Relaxed structures: LiC2HO2

Films of LiC2HO2 with (010) faces were cut to different thicknesses. Each has the bulk's composition, and bare surfaces. The in-plane lattice was held at the bulk's, and all atoms relaxed.

LiC2HO2 (P-1), relaxed in HSE06 (our DFT code):
{"group": "P-1", "cell": {"a": 3.383, "b": 4.979, "c": 7.484, "alpha": 78.17, "beta": 88.53, "gamma": 77.35}, "sites": [["C", "2i", 0.3022, 0.0635, 0.7515], ["C", "2i", 0.42, 0.1054, 0.9324], ["H", "2i", 0.3633, 0.3207, 0.9506], ["Li", "2i", 0.049, 0.3206, 0.3784], ["O", "2i", 0.1033, 0.275, 0.6448], ["O", "2i", 0.3978, 0.8218, 0.7148]]}

LiC2HO2 (P-1), relaxed in PBEsol (our DFT code):
{"group": "P-1", "cell": {"a": 3.338, "b": 4.929, "c": 7.453, "alpha": 76.38, "beta": 86.26, "gamma": 78.97}, "sites": [["C", "2i", 0.3016, 0.0597, 0.7533], ["C", "2i", 0.4216, 0.1062, 0.9306], ["H", "2i", 0.37, 0.3267, 0.9446], ["Li", "2i", 0.0494, 0.3234, 0.3764], ["O", "2i", 0.0979, 0.2706, 0.6447], ["O", "2i", 0.397, 0.814, 0.7194]]}

LiC2HO2 (P-1), relaxed in N12 (VASP):
{"group": "P-1", "cell": {"a": 3.339, "b": 4.957, "c": 7.437, "alpha": 77.98, "beta": 88.12, "gamma": 78.06}, "sites": [["C", "2i", 0.3044, 0.0634, 0.7524], ["C", "2i", 0.4217, 0.1047, 0.9324], ["H", "2i", 0.3685, 0.318, 0.9503], ["Li", "2i", 0.0505, 0.323, 0.3786], ["O", "2i", 0.1068, 0.2747, 0.6453], ["O", "2i", 0.3973, 0.8222, 0.7148]]}

LiC2HO2 (P-1), relaxed in optB88-vdW (CP2K):
{"group": "P-1", "cell": {"a": 3.346, "b": 4.92, "c": 7.515, "alpha": 75.65, "beta": 85.69, "gamma": 79.63}, "sites": [["C", "2i", 0.3037, 0.0579, 0.7554], ["C", "2i", 0.4177, 0.1064, 0.9314], ["H", "2i", 0.3563, 0.326, 0.9451], ["Li", "2i", 0.0469, 0.3206, 0.3765], ["O", "2i", 0.0968, 0.2688, 0.645], ["O", "2i", 0.4017, 0.8086, 0.7226]]}

The (010) surface of LiC2HO2 (P-1), 4.7 Å film, relaxed in HSE06 (our DFT code):
12
Lattice="3.3813 0.0663 0 -0.3439 7.4754 0 0 0 16.0758" pbc="T T F"
H 0.418 1.276 6.55
Li 2.607 5.445 6.784
O 0.876 6.357 6.951
O 2.781 3.618 7.11
C 0.518 1.553 7.592
C 0.057 2.913 7.958
C 1.113 6.807 8.118
C 0.996 0.692 8.484
O 1.77 6.169 8.966
O 0.294 3.363 9.125
Li 1.944 4.341 9.291
H 1.095 0.969 9.525

The (010) surface of LiC2HO2 (P-1), 4.7 Å film, relaxed in r2SCAN (our DFT code):
12
Lattice="3.3282 0.012 0 -0.4577 7.4312 0 0 0 16.0758" pbc="T T F"
H 0.342 1.26 6.56
Li 2.444 5.354 6.767
O 0.756 6.321 6.908
O 2.654 3.548 7.154
C 0.466 1.533 7.601
C -0.002 2.882 7.99
C 0.999 6.755 8.086
C 0.989 0.673 8.475
O 1.671 6.101 8.921
O 0.241 3.316 9.168
Li 1.881 4.295 9.308
H 1.112 0.946 9.516

The (010) surface of LiC2HO2 (P-1), 4.7 Å film, relaxed in N12 (VASP):
12
Lattice="3.3396 0.0547 0 -0.3644 7.4299 0 0 0 16.0758" pbc="T T F"
H 0.428 1.268 6.562
Li 2.551 5.393 6.748
O 0.845 6.312 6.964
O 2.757 3.585 7.088
C 0.513 1.542 7.593
C 0.057 2.89 7.945
C 1.066 6.766 8.131
C 0.975 0.684 8.483
O 1.706 6.126 8.988
O 0.278 3.344 9.112
Li 1.912 4.317 9.328
H 1.06 0.958 9.514

The (010) surface of LiC2HO2 (P-1), 4.7 Å film, relaxed in optB88-vdW (CP2K):
12
Lattice="3.3477 -0.0161 0 -0.523 7.4992 0 0 0 16.0758" pbc="T T F"
H 0.372 1.262 6.539
Li 2.413 5.376 6.72
O 0.731 6.383 6.9
O 2.677 3.539 7.099
C 0.469 1.537 7.589
C -0.014 2.889 7.967
C 0.935 6.823 8.109
C 0.976 0.675 8.487
O 1.592 6.156 8.976
O 0.19 3.329 9.176
Li 1.856 4.32 9.356
H 1.072 0.951 9.537

The (010) surface of LiC2HO2 (P-1), 9.4 Å film, relaxed in HSE06 (our DFT code):
24
Lattice="3.3813 0.0663 0 -0.3439 7.4754 0 0 0 20.7871" pbc="T T F"
H 0.575 1.213 6.509
O 2.939 3.585 6.788
Li 2.711 5.428 6.819
O 1.001 6.313 7.166
C 0.571 1.554 7.536
C 0.075 2.943 7.761
C 1.113 6.851 8.308
C 0.965 0.757 8.523
O 0.174 3.451 8.923
O 1.657 6.27 9.278
H 0.957 1.107 9.548
Li 1.834 4.293 9.592
H 3.004 2.293 11.239
Li 1.783 6.583 11.196
O 1.96 4.606 11.509
O 0.062 7.359 11.865
C 2.996 2.643 12.264
C 2.504 4.025 12.479
C 0.505 0.391 13.026
C 0.009 1.78 13.251
O 2.616 4.563 13.621
Li 0.906 5.448 13.968
O 0.678 7.291 13.999
H 0.005 2.121 14.278

The (010) surface of LiC2HO2 (P-1), 9.4 Å film, relaxed in N12 (VASP):
24
Lattice="3.3396 0.0547 0 -0.3644 7.4299 0 0 0 20.7871" pbc="T T F"
H 0.58 1.209 6.511
O 2.905 3.55 6.774
Li 2.653 5.38 6.773
O 0.97 6.264 7.163
C 0.565 1.542 7.528
C 0.072 2.915 7.749
C 1.067 6.806 8.303
C 0.945 0.744 8.508
O 0.157 3.422 8.91
O 1.594 6.225 9.28
H 0.927 1.089 9.521
Li 1.8 4.268 9.596
Li 1.737 6.528 11.191
H 2.974 2.278 11.266
O 1.943 4.571 11.507
O 0.04 7.319 11.878
C 2.956 2.622 12.279
C 2.47 3.99 12.484
C 0.489 0.397 13.038
C -0.003 1.77 13.259
O 2.567 4.533 13.624
Li 0.883 5.416 14.014
O 0.632 7.246 14.013
H -0.019 2.102 14.276

The (010) surface of LiC2HO2 (P-1), 9.4 Å film, relaxed in optB88-vdW (CP2K):
24
Lattice="3.3477 -0.0161 0 -0.523 7.4992 0 0 0 20.7871" pbc="T T F"
H 0.472 1.127 6.501
O 2.757 3.421 6.74
Li 2.459 5.293 6.796
O 0.792 6.28 7.133
C 0.477 1.486 7.53
C -0.05 2.867 7.74
C 0.901 6.827 8.304
C 0.912 0.703 8.532
O 0.026 3.405 8.924
O 1.481 6.225 9.279
H 0.918 1.058 9.564
Li 1.692 4.228 9.587
H 2.922 2.253 11.223
Li 1.626 6.582 11.2
O 1.837 4.585 11.508
O -0.056 7.421 11.863
C 2.928 2.608 12.255
C 2.416 3.983 12.483
C 0.543 0.46 13.048
C 0.016 1.84 13.257
O 2.526 4.53 13.654
Li 0.859 5.517 13.991
O 0.56 7.389 14.048
H 0.021 2.2 14.286

The (010) surface of LiC2HO2 (P-1), 14.1 Å film, relaxed in HSE06 (our DFT code):
36
Lattice="3.3813 0.0663 0 -0.3439 7.4754 0 0 0 25.4984" pbc="T T F"
H 0.628 1.252 6.488
O 3 3.631 6.75
Li 2.772 5.475 6.801
O 1.058 6.355 7.163
C 0.618 1.598 7.514
C 0.123 2.989 7.729
C 1.155 6.897 8.305
C 1.005 0.805 8.507
O 0.211 3.499 8.891
O 1.683 6.319 9.284
H 0.992 1.161 9.529
Li 1.872 4.337 9.567
H 3.046 2.33 11.227
Li 1.803 6.575 11.218
O 2.015 4.64 11.473
O 0.096 7.386 11.886
C 3.016 2.676 12.253
C 2.517 4.062 12.465
C 0.51 0.427 13.033
C 0.01 1.814 13.245
O 2.587 4.579 13.613
O 0.668 7.326 14.026
H -0.019 2.16 14.271
Li 0.88 5.391 14.28
Li 1.155 0.153 15.931
H 2.035 3.329 15.969
O 1 5.646 16.214
O 2.816 0.991 16.608
C 2.022 3.685 16.992
C 1.528 5.068 17.194
C 2.904 1.501 17.769
C 2.409 2.892 17.985
O 1.625 5.611 18.335
O 0.027 0.859 18.748
Li -0.089 6.49 18.698
H 2.399 3.238 19.011

The (010) surface of LiC2HO2 (P-1), 14.1 Å film, relaxed in r2SCAN (our DFT code):
36
Lattice="3.3282 0.012 0 -0.4577 7.4312 0 0 0 25.4984" pbc="T T F"
H 0.536 1.174 6.51
O 2.79 3.476 6.781
Li 2.54 5.321 6.799
O 0.872 6.242 7.169
C 0.522 1.518 7.537
C 0.001 2.897 7.757
C 0.977 6.784 8.317
C 0.925 0.727 8.531
O 0.092 3.413 8.923
O 1.534 6.205 9.29
H 0.91 1.076 9.557
Li 1.743 4.238 9.59
H 2.96 2.273 11.223
Li 1.644 6.49 11.214
O 1.871 4.562 11.488
O -0.022 7.342 11.868
C 2.924 2.611 12.253
C 2.401 3.985 12.476
C 0.508 0.427 13.022
C -0.016 1.801 13.246
O 2.473 4.501 13.631
O 0.58 7.281 14.011
H -0.051 2.139 14.276
Li 0.807 5.353 14.285
Li 1.166 0.174 15.908
H 1.999 3.335 15.941
O 0.917 5.638 16.208
O 2.817 0.999 16.575
C 1.984 3.685 16.967
C 1.474 5.059 17.181
C 2.908 1.515 17.741
C 2.387 2.894 17.961
O 1.579 5.601 18.329
O 0.119 0.936 18.717
Li -0.089 6.522 18.699
H 2.373 3.237 18.988

The (010) surface of LiC2HO2 (P-1), 14.1 Å film, relaxed in N12 (VASP):
36
Lattice="3.3396 0.0547 0 -0.3644 7.4299 0 0 0 25.4984" pbc="T T F"
H 0.616 1.236 6.489
O 2.949 3.585 6.734
Li 2.704 5.419 6.757
O 1.018 6.302 7.157
C 0.601 1.577 7.504
C 0.111 2.953 7.714
C 1.106 6.849 8.295
C 0.981 0.788 8.49
O 0.193 3.467 8.872
O 1.627 6.275 9.279
H 0.962 1.139 9.501
Li 1.837 4.309 9.563
H 2.999 2.306 11.242
Li 1.758 6.525 11.204
O 1.983 4.599 11.464
O 0.076 7.341 11.892
C 2.97 2.649 12.256
C 2.473 4.02 12.462
C 0.502 0.432 13.037
C 0.005 1.803 13.243
O 2.535 4.541 13.606
O 0.628 7.283 14.034
H -0.024 2.146 14.256
Li 0.852 5.356 14.295
Li 1.137 0.143 15.935
H 2.013 3.313 15.997
O 0.984 5.607 16.22
O 2.782 0.985 16.626
C 1.994 3.664 17.008
C 1.504 5.032 17.203
C 2.864 1.498 17.784
C 2.374 2.874 17.994
O 1.592 5.58 18.342
Li -0.093 6.462 18.741
O 0.025 0.867 18.764
H 2.359 3.216 19.009

The (010) surface of LiC2HO2 (P-1), 14.1 Å film, relaxed in optB88-vdW (CP2K):
36
Lattice="3.3477 -0.0161 0 -0.523 7.4992 0 0 0 25.4984" pbc="T T F"
H 0.502 1.138 6.502
O 2.771 3.428 6.744
Li 2.483 5.303 6.797
O 0.817 6.288 7.136
C 0.495 1.493 7.533
C -0.036 2.871 7.743
C 0.919 6.832 8.31
C 0.924 0.707 8.535
O 0.036 3.407 8.928
O 1.493 6.232 9.288
H 0.918 1.059 9.569
Li 1.704 4.232 9.575
H 2.929 2.257 11.213
Li 1.586 6.526 11.231
O 1.818 4.566 11.489
O -0.081 7.427 11.84
C 2.907 2.601 12.249
C 2.375 3.973 12.481
C 0.514 0.452 13.017
C -0.019 1.824 13.249
O 2.446 4.497 13.658
O 0.547 7.359 14.01
H -0.04 2.168 14.286
Li 0.78 5.399 14.267
Li 1.184 0.194 15.924
H 1.971 3.366 15.929
O 0.873 5.693 16.211
O 2.853 1.019 16.571
C 1.965 3.718 16.963
C 1.447 5.092 17.189
C 2.925 1.554 17.756
C 2.393 2.932 17.966
O 1.548 5.636 18.362
Li -0.117 6.621 18.702
O 0.118 0.997 18.754
H 2.387 3.287 18.997
